Relaxed structures: PtSi

Biaxial strain was applied to PtSi in the (001) plane. Positive strain is tensile. The atoms and the rest of the lattice relaxed, so that the only stress is the imposed one.

PtSi (Pnma), -1.5% biaxial strain in the (001) plane, relaxed in PBE (VASP):
{"group": "Pnma", "cell": {"a": 5.572, "b": 3.581, "c": 6.066}, "sites": [["Pt", "4c", 0.003, 0.75, 0.1929], ["Si", "4c", 0.178, 0.25, 0.4192]]}

PtSi (Pnma), +1.5% biaxial strain in the (001) plane, relaxed in PBE (VASP):
{"group": "Pnma", "cell": {"a": 5.742, "b": 3.69, "c": 5.898}, "sites": [["Pt", "4c", 0.0089, 0.75, 0.1937], ["Si", "4c", 0.1776, 0.25, 0.4145]]}

PtSi (Pnma), +3% biaxial strain in the (001) plane, relaxed in PBE (VASP):
{"group": "Pnma", "cell": {"a": 5.827, "b": 3.744, "c": 5.821}, "sites": [["Pt", "4c", 0.0131, 0.75, 0.1937], ["Si", "4c", 0.1761, 0.25, 0.4127]]}

PtSi (Pnma), +3% biaxial strain in the (001) plane, other dimensions held, relaxed in PBE (VASP):
{"group": "Pnma", "cell": {"a": 5.827, "b": 3.744, "c": 5.978}, "sites": [["Pt", "4c", 0.016, 0.75, 0.1952], ["Si", "4c", 0.178, 0.25, 0.415]]}
